Relaxed structures: InSbSeTe2

In InSbSeTe2, a fraction x of the In atoms was replaced by Ga. Every composition used one cell of 20 atoms with 4 of these sites, and the atoms and the lattice relaxed.

InSbSeTe2 (Cm), relaxed in rev-vdW-DF2 (Quantum ESPRESSO):
{"group": "Cm", "cell": {"a": 7.357, "b": 4.25, "c": 19.371, "beta": 98.26}, "sites": [["In", "2a", 0.1938, 0, 0.5962], ["In", "2a", 0.2047, 0.5, 0.0993], ["Sb", "2a", 0.29, 0.5, 0.3895], ["Sb", "2a", 0.3034, 0, 0.9146], ["Se", "2a", 0.0092, 0, 0.0104], ["Se", "2a", 0.1001, 0, 0.3134], ["Te", "2a", 0.0012, 0.5, 0.4953], ["Te", "2a", 0.1042, 0.5, 0.8249], ["Te", "2a", 0.3912, 0.5, 0.677], ["Te", "2a", 0.4022, 0, 0.1794]]}

In3GaSb4Se4Te8 (Pm), relaxed in r2SCAN+D3(BJ) (VASP):
{"group": "Pm", "cell": {"a": 7.436, "b": 4.103, "c": 20.042, "beta": 100.37}, "sites": [["Ga", "1a", 0.8402, 0, 0.4003], ["In", "1a", 0.3166, 0, 0.9015], ["In", "1b", 0.3334, 0.5, 0.4035], ["In", "1b", 0.8134, 0.5, 0.9019], ["Sb", "1a", 0.2069, 0, 0.6032], ["Sb", "1a", 0.7019, 0, 0.0839], ["Sb", "1b", 0.2025, 0.5, 0.0866], ["Sb", "1b", 0.713, 0.5, 0.6071], ["Se", "1a", 0.8922, 0, 0.6805], ["Se", "1a", 0.9583, 0, 0.9941], ["Se", "1b", 0.387, 0.5, 0.6776], ["Se", "1b", 0.461, 0.5, 0.9935], ["Te", "1a", 0.1095, 0, 0.329], ["Te", "1a", 0.3981, 0, 0.174], ["Te", "1a", 0.4715, 0, 0.5062], ["Te", "1a", 0.6002, 0, 0.8254], ["Te", "1b", 0.1, 0.5, 0.8268], ["Te", "1b", 0.6341, 0.5, 0.3328], ["Te", "1b", 0.8968, 0.5, 0.1717], ["Te", "1b", 0.9634, 0.5, 0.5006]]}

InGaSb2Se2Te4 (Pm), unstable to distortion according to a learned potential, relaxed in rev-vdW-DF2 (Quantum ESPRESSO):
{"group": "Pm", "cell": {"a": 7.368, "b": 4.155, "c": 19.466, "beta": 100.33}, "sites": [["Ga", "1a", 0.3165, 0, 0.8905], ["Ga", "1a", 0.8328, 0, 0.396], ["In", "1b", 0.32, 0.5, 0.4056], ["In", "1b", 0.7927, 0.5, 0.9044], ["Sb", "1a", 0.2105, 0, 0.6047], ["Sb", "1a", 0.6923, 0, 0.0802], ["Sb", "1b", 0.1971, 0.5, 0.0893], ["Sb", "1b", 0.7179, 0.5, 0.6153], ["Se", "1a", 0.9057, 0, 0.6924], ["Se", "1a", 0.9637, 0, 0.993], ["Se", "1b", 0.3969, 0.5, 0.685], ["Se", "1b", 0.4719, 0.5, 0.9849], ["Te", "1a", 0.1088, 0, 0.3224], ["Te", "1a", 0.3999, 0, 0.1791], ["Te", "1a", 0.4886, 0, 0.5084], ["Te", "1a", 0.59, 0, 0.8172], ["Te", "1b", 0.1032, 0.5, 0.8288], ["Te", "1b", 0.6239, 0.5, 0.3283], ["Te", "1b", 0.8942, 0.5, 0.1736], ["Te", "1b", 0.9732, 0.5, 0.5006]]}

InGaSb2Se2Te4 (Pm), unstable to distortion according to a learned potential, relaxed in r2SCAN+D3(BJ) (VASP):
{"group": "Pm", "cell": {"a": 7.345, "b": 4.08, "c": 20.02, "beta": 100.21}, "sites": [["Ga", "1a", 0.3228, 0, 0.8931], ["Ga", "1a", 0.8445, 0, 0.4001], ["In", "1b", 0.3355, 0.5, 0.4046], ["In", "1b", 0.7942, 0.5, 0.9073], ["Sb", "1a", 0.2067, 0, 0.6031], ["Sb", "1a", 0.6905, 0, 0.0774], ["Sb", "1b", 0.1959, 0.5, 0.0886], ["Sb", "1b", 0.7142, 0.5, 0.6108], ["Se", "1a", 0.8967, 0, 0.6847], ["Se", "1a", 0.9559, 0, 0.9947], ["Se", "1b", 0.3881, 0.5, 0.679], ["Se", "1b", 0.472, 0.5, 0.9853], ["Te", "1a", 0.1147, 0, 0.3283], ["Te", "1a", 0.3955, 0, 0.1748], ["Te", "1a", 0.4774, 0, 0.5076], ["Te", "1a", 0.5931, 0, 0.8228], ["Te", "1b", 0.1068, 0.5, 0.836], ["Te", "1b", 0.6376, 0.5, 0.3327], ["Te", "1b", 0.8923, 0.5, 0.168], ["Te", "1b", 0.9657, 0.5, 0.5012]]}

InGa3Sb4Se4Te8 (Pm), unstable to distortion according to a learned potential, relaxed in r2SCAN+D3(BJ) (VASP):
{"group": "Pm", "cell": {"a": 7.3, "b": 4.04, "c": 19.999, "beta": 100.45}, "sites": [["Ga", "1a", 0.3226, 0, 0.8937], ["Ga", "1a", 0.847, 0, 0.4018], ["Ga", "1b", 0.3464, 0.5, 0.4022], ["In", "1b", 0.7984, 0.5, 0.9069], ["Sb", "1a", 0.2034, 0, 0.6031], ["Sb", "1a", 0.6924, 0, 0.0797], ["Sb", "1b", 0.199, 0.5, 0.0889], ["Sb", "1b", 0.7051, 0.5, 0.6056], ["Se", "1a", 0.8898, 0, 0.6813], ["Se", "1a", 0.9579, 0, 0.9955], ["Se", "1b", 0.3856, 0.5, 0.6794], ["Se", "1b", 0.468, 0.5, 0.9861], ["Te", "1a", 0.1308, 0, 0.334], ["Te", "1a", 0.3999, 0, 0.1765], ["Te", "1a", 0.4652, 0, 0.5017], ["Te", "1a", 0.5924, 0, 0.823], ["Te", "1b", 0.1061, 0.5, 0.8343], ["Te", "1b", 0.6306, 0.5, 0.3341], ["Te", "1b", 0.8968, 0.5, 0.1708], ["Te", "1b", 0.9626, 0.5, 0.5013]]}

GaSbSeTe2 (Cm), relaxed in rev-vdW-DF2 (Quantum ESPRESSO) (doubtful: a reported test of magnetic order or of stability may not show what is said of it):
{"group": "Cm", "cell": {"a": 7.294, "b": 4.234, "c": 19.846, "beta": 95.12}, "sites": [["Ga", "2a", 0.1671, 0, 0.1166], ["Ga", "2a", 0.232, 0.5, 0.6114], ["Sb", "2a", 0.1948, 0, 0.3907], ["Sb", "2a", 0.2948, 0.5, 0.9107], ["Se", "2a", 0.1476, 0, 0.9958], ["Se", "2a", 0.3687, 0.5, 0.315], ["Te", "2a", 0.0166, 0.5, 0.1767], ["Te", "2a", 0.0633, 0.5, 0.489], ["Te", "2a", 0.078, 0, 0.673], ["Te", "2a", 0.4371, 0, 0.8211]]}

GaSbSeTe2 (Cm), relaxed in r2SCAN+D3(BJ) (VASP):
{"group": "Cm", "cell": {"a": 7.213, "b": 4.191, "c": 20.295, "beta": 95.43}, "sites": [["Ga", "2a", 0.1738, 0, 0.1133], ["Ga", "2a", 0.2095, 0.5, 0.6101], ["Sb", "2a", 0.2138, 0, 0.392], ["Sb", "2a", 0.2862, 0.5, 0.9136], ["Se", "2a", 0.1426, 0, 0.9972], ["Se", "2a", 0.3828, 0.5, 0.3193], ["Te", "2a", 0.0232, 0.5, 0.1712], ["Te", "2a", 0.0568, 0, 0.6688], ["Te", "2a", 0.0822, 0.5, 0.4878], ["Te", "2a", 0.4291, 0, 0.8267]]}
